Relaxed structures: Ba5Ta4O15

In Ba5Ta4O15, one Ba atom in 5 (site 1 of 3) was replaced by Na or Gd. All runs used one cell of 24 atoms, in which the atoms and the lattice relaxed.

Ba5Ta4O15 (P-3m1), relaxed in PBEsol:
{"group": "P-3m1", "cell": {"a": 5.763, "c": 11.763}, "sites": [["Ba", "1a", 0, 0, 0], ["Ba", "2d", "1/3", "2/3", 0.2127], ["Ba", "2d", "1/3", "2/3", 0.5674], ["O", "3e", 0, 0.5, 0], ["O", "6i", 0.1648, 0.3296, 0.3871], ["O", "6i", 0.1678, 0.3356, 0.8087], ["Ta", "2c", 0, 0, 0.3143], ["Ta", "2d", "1/3", "2/3", 0.8961]]}

Na substituting for Ba (site 1 of 3) in Ba5Ta4O15 (P-3m1), 1 in 5, spin-polarized, relaxed in PBEsol:
{"group": "P-3m1", "cell": {"a": 5.73, "c": 11.691}, "sites": [["Ba", "2d", "1/3", "2/3", 0.2078], ["Ba", "2d", "1/3", "2/3", 0.5691], ["Na", "1a", 0, 0, 0], ["O", "3e", 0, 0.5, 0], ["O", "6i", 0.1649, 0.3299, 0.3867], ["O", "6i", 0.168, 0.336, 0.8081], ["Ta", "2c", 0, 0, 0.3098], ["Ta", "2d", "1/3", "2/3", 0.8992]]}

Na substituting for Ba (site 1 of 3) in Ba5Ta4O15 (P-3m1), 1 in 5, spin-polarized, relaxed in r2SCAN:
{"group": "P-3m1", "cell": {"a": 5.762, "c": 11.772}, "sites": [["Ba", "2d", "1/3", "2/3", 0.2063], ["Ba", "2d", "1/3", "2/3", 0.5694], ["Na", "1a", 0, 0, 0], ["O", "3e", 0, 0.5, 0], ["O", "6i", 0.1634, 0.3268, 0.3851], ["O", "6i", 0.1687, 0.3374, 0.8093], ["Ta", "2c", 0, 0, 0.3086], ["Ta", "2d", "1/3", "2/3", 0.8996]]}

Na substituting for Ba (site 1 of 3) in Ba5Ta4O15 (P-3m1), 1 in 5, spin-polarized, relaxed in HSE06:
{"group": "P-3m1", "cell": {"a": 5.752, "c": 11.769}, "sites": [["Ba", "2d", "1/3", "2/3", 0.2065], ["Ba", "2d", "1/3", "2/3", 0.5684], ["Na", "1a", 0, 0, 0], ["O", "3e", 0, 0.5, 0], ["O", "6i", 0.1633, 0.3265, 0.3841], ["O", "6i", 0.169, 0.3379, 0.8094], ["Ta", "2c", 0, 0, 0.307], ["Ta", "2d", "1/3", "2/3", 0.9001]]}

Na substituting for Ba (site 1 of 3) in Ba5Ta4O15 (P-3m1), 1 in 5, spin-polarized, relaxed in HISS:
{"group": "P-3m1", "cell": {"a": 5.728, "c": 11.726}, "sites": [["Ba", "2d", "1/3", "2/3", 0.2062], ["Ba", "2d", "1/3", "2/3", 0.568], ["Na", "1a", 0, 0, 0], ["O", "3e", 0, 0.5, 0], ["O", "6i", 0.1631, 0.3262, 0.3838], ["O", "6i", 0.1689, 0.3378, 0.8093], ["Ta", "2c", 0, 0, 0.3058], ["Ta", "2d", "1/3", "2/3", 0.9006]]}

Gd substituting for Ba (site 1 of 3) in Ba5Ta4O15 (P-3m1), 1 in 5, spin-polarized, relaxed in PBEsol:
24
Lattice="5.7399 0.0121 -0.0003 -2.8595 4.9574 -0.0021 -0.0006 -0.0054 11.6762" pbc="T T T"
Gd 2.967 4.789 0.017
O 1.443 2.745 0.171
Ta 2.85 1.651 1.175
O 4.4 0.666 1.925
O 1.38 0.753 2.145
O 2.945 3.196 2.37
Ba -0.009 3.303 2.479
Ta 2.865 4.961 3.623
O -0.123 1.667 4.444
O 1.4 4.201 4.488
O -1.457 4.243 4.573
Ba 2.853 1.676 5.085
Ba -0.018 3.32 6.62
O 2.771 3.379 7.14
O 1.377 0.888 7.205
O 4.326 0.919 7.265
Ta 5.736 0.011 8.081
Ba 2.867 1.657 9.228
O -1.332 3.996 9.293
O 1.557 4.144 9.603
O 0.105 1.473 9.767
Ta 0.006 3.308 10.525
O 2.601 0.109 11.542
O 4.189 2.654 11.67

Gd substituting for Ba (site 1 of 3) in Ba5Ta4O15 (P-3m1), 1 in 5, spin-polarized, relaxed in r2SCAN:
24
Lattice="5.7787 0.0137 -0.0002 -2.8774 4.9843 0.0001 -0.0003 0 11.748" pbc="T T T"
O 4.219 2.69 0.01
Gd 2.995 4.816 0.013
O 1.465 2.774 0.168
Ta 2.872 1.663 1.176
O 4.428 0.67 1.918
O 1.379 0.749 2.127
O 2.957 3.199 2.385
Ba -0.006 3.321 2.481
Ta 2.89 4.99 3.636
O -0.103 1.663 4.454
O 1.423 4.242 4.502
O -1.477 4.265 4.584
Ba 2.873 1.69 5.111
Ba -0.016 3.344 6.666
O 2.805 3.414 7.196
O 1.374 0.894 7.272
O 4.369 0.919 7.325
Ta 2.898 4.994 8.141
Ba 2.889 1.669 9.297
O -1.357 4.028 9.385
O 1.555 4.171 9.662
O 0.094 1.489 9.856
Ta 0.008 3.332 10.601
O 2.619 0.119 11.613

Gd substituting for Ba (site 1 of 3) in Ba5Ta4O15 (P-3m1), 1 in 5, spin-polarized, relaxed in HSE06:
24
Lattice="5.7798 0.0183 0.0021 -2.874 4.9783 -0.0007 0.0042 0.0008 11.7254" pbc="T T T"
O 4.218 2.7 0.012
Gd 3.005 4.8 0.017
O 1.472 2.788 0.168
Ta 2.876 1.662 1.164
O 4.426 0.676 1.904
O 1.38 0.757 2.112
O 2.966 3.221 2.352
Ba 0 3.318 2.479
Ta 2.898 4.982 3.615
O -0.115 1.654 4.429
O 1.439 4.23 4.484
O -1.469 4.266 4.562
Ba 2.888 1.68 5.12
Ba -0.007 3.327 6.637
O 2.804 3.415 7.196
O 1.382 0.88 7.27
O 4.388 0.933 7.328
Ta 2.909 4.989 8.142
Ba 2.893 1.669 9.278
O -1.37 4.029 9.395
O 1.557 4.174 9.655
O 0.097 1.494 9.848
Ta 0.014 3.328 10.592
O 2.612 0.127 11.591
